Crystal record: ZnCdSn2P3As (P1)

ZnCdSn2P3As was modelled from Zn2Si2P3As (C2) by replacing 50% of the Zn by Cd in an ordered pattern, then replacing Si by Sn.

The geometry is from r2SCAN (our DFT code, 500 eV cutoff). Single-point runs followed with the hybrid HSE06 (our DFT code). Values from PBEsol (our DFT code) follow a separate relaxation.

Computing times, on virtual CPUs of a shared AMD EPYC server
Method | k-points | One run
r2SCAN (our DFT code) | 8×8×8 | 4 min on 4 CPUs
r2SCAN (VASP) | 8×8×8 | not given
PBEsol (our DFT code) | 8×8×8 | 4 min on 2 CPUs
r2SCAN+rVV10 (our DFT code) | 8×8×8 | 2.7 min on 2 CPUs
HISS (our DFT code) | 5×5×5 | 2.4 min on 4 CPUs
HSE06 (our DFT code) | 8×8×8 | 2.6 min on 16 CPUs
One run is the wall time to compute the 8-atom cell from scratch, at fixed geometry with those k-points, plus any analysis of its bands, orbitals and charges, which differs between methods.

The formation energy's elemental references include orthorhombic P.

data_ZnCdSn2P3As
_symmetry_space_group_name_H-M 'P1'
_symmetry_Int_Tables_number 1
_cell_length_a 5.824
_cell_length_b 5.843
_cell_length_c 7.106
_cell_angle_alpha 114.12
_cell_angle_beta 114
_cell_angle_gamma 90.15
loop_
_atom_site_label
_atom_site_fract_x
_atom_site_fract_y
_atom_site_fract_z
Sn1 0.639 0.3787 0.2518
Sn2 0.3872 0.6212 0.7492
P1 0.7606 0.4818 0.9886
P2 0.0022 0.2504 0.5101
P3 0.5286 0.7603 0.511
Cd1 0.1315 0.8694 0.2588
Zn1 0.8709 0.1305 0.7411
As1 0.2387 0.0076 0.9893

Property | r2SCAN | HSE06 | PBEsol
Band gap (eV) | 0.75 | 1.13 | 0.33
Formation energy (eV/atom) | −0.220 | n/a | −0.129
Volume per atom (Å³) | 24.68 | n/a | 24.30
Harmonic-mean electron mass (m_e) | 0.063 | 0.077 | 0.033
Harmonic-mean hole mass (m_e) | 0.16 | 0.16 | n/a

In r2SCAN the gap is direct; the valence edge is mainly P p and As p. The hybrid HISS in our DFT code disagrees on the band gap, giving 1.48 eV.

At 0 K, the machine-learned potential MACE-MPA-0 finds no imaginary vibration in a supercell of 64 atoms.